Relaxed structures: GaAlO3

The amount of Ge in GaAlO3 was varied, by putting it in place of one Ga atom in cells of 40 and 20 atoms. In each cell the atoms and the lattice relaxed.

Ge substituting for Ga in GaAlO3 (R32), 12.5% Ge, spin-polarized, relaxed in PBEsol (VASP):
{"group": "R3", "cell": {"a": 9.831, "c": 13.269}, "sites": [["Al", "3a", 0, 0, 0.1026], ["Al", "3a", 0, 0, 0.8964], ["Al", "9b", 0.0002, 0.4995, 0.1034], ["Al", "9b", 0.0025, 0.5015, 0.8965], ["Ga", "3a", 0, 0, 0.3955], ["Ga", "9b", 0.0001, 0.4997, 0.6055], ["Ga", "9b", 0.167, 0.8312, 0.7297], ["Ge", "3a", 0, 0, 0.6081], ["O", "9b", 0.0006, 0.1464, 0.9999], ["O", "9b", 0.0086, 0.8336, 0.8327], ["O", "9b", 0.0088, 0.3339, 0.8341], ["O", "9b", 0.0195, 0.1851, 0.3331], ["O", "9b", 0.0204, 0.6861, 0.3322], ["O", "9b", 0.1596, 0.473, 0.3347], ["O", "9b", 0.1628, 0.1604, 0.4975], ["O", "9b", 0.1678, 0.676, 0.833]]}

Ge substituting for Ga in GaAlO3 (R32), 25% Ge, spin-polarized, relaxed in PBEsol (VASP):
20
Lattice="-2.4678 4.2743 0 4.9355 0 0 0 2.8495 -8.8761" pbc="T T T"
O -0.716 4.109 -8.862
O 1.735 5.874 -8.862
O -1.019 7.114 -8.862
Ga 2.468 4.274 -8.08
Al 0 2.85 -7.506
O 3.254 2.923 -6.665
O 0.904 4.269 -6.665
O -1.691 5.631 -6.665
Al 0 5.699 -5.835
Ga 2.468 4.274 -5.312
O 1.816 2.684 -4.452
O -0.764 4.505 -4.452
O 1.417 5.634 -4.452
Ge 0 2.85 -3.668
Al 2.468 1.425 -3.039
O 0.806 1.477 -2.173
O 3.344 2.837 -2.173
O 0.785 4.234 -2.173
Al 2.468 4.274 -1.346
Ga 0 2.85 -0.831
